Crystal record: Au4AlZn7 (P-43m)

Au4AlZn7 was built from AuAl2 (Fm-3m) by replacing 87.5% of the Al by Zn in an ordered pattern.

Our DFT code relaxed the cell in r2SCAN, with our DFT code's soft PAW datasets, plane waves to 500 eV, Gaussian smearing of 0.1 eV. A copy was also relaxed with PBEsol (our DFT code), the machine-learned potential MACE-MPA-0 and TM (VASP).

Computing times, on virtual CPUs of a shared AMD EPYC server
Method | k-points | One run
r2SCAN (our DFT code) | 5×5×5 | 50 s on 1 CPU
r2SCAN (GPAW) | 5×5×5 | not given
PBEsol (our DFT code) | 5×5×5 | 31 s on 1 CPU
TM (VASP) | 5×5×5 | not given
HSE06 (our DFT code) | 5×5×5 | 3.9 min on 6 CPUs
HSE03 (our DFT code) | 5×5×5 | 96 s on 6 CPUs
MACE-MPA-0 | n/a | under 1 s on 1 CPU
One run is the wall time to compute the 12-atom cell from scratch, at fixed geometry with those k-points, plus any analysis of its bands, orbitals and charges, which differs between methods.

TM is Tao and Mo's meta-GGA, which comes from an expansion of the density matrix. The density of states is a broadened average over interpolated bands, and can be 20% or more from the value at the Fermi level itself.

The crystal is cubic (P-43m). Its primitive cell in POSCAR format:
Au4AlZn7
1.0
0 6.0173 0
0 0 6.0173
6.0173 0 0
Zn Al Au
7 1 4
Direct
0.25 0.25 0.25
0.25 0.75 0.75
0.75 0.25 0.75
0.75 0.75 0.25
0.75 0.75 0.75
0.75 0.25 0.25
0.25 0.75 0.25
0.25 0.25 0.75
0.003 0.003 0.997
0.003 0.497 0.503
0.497 0.003 0.503
0.497 0.497 0.997

At 0 K, MACE-MPA-0 finds no imaginary vibration at the zone centre. Its r2SCAN energy of mixing from AuAl2 and AuZn2 in the Fm-3m structure is +4 meV/atom.

Formation energy (eV/atom): r2SCAN gives −0.190, PBEsol gives −0.149, MACE-MPA-0 gives −0.181, TM gives −0.019
Volume per atom (Å³): r2SCAN gives 18.16, PBEsol gives 17.91, MACE-MPA-0 gives 18.98, TM gives 17.76
Bulk modulus (GPa): MACE-MPA-0 gives 71
Density of states within 0.4 eV of E_F (states/eV per atom): r2SCAN gives 0.35, PBEsol gives 0.36, TM gives 0.36

It has no band gap in r2SCAN. It has none in HSE06 or HSE03 either.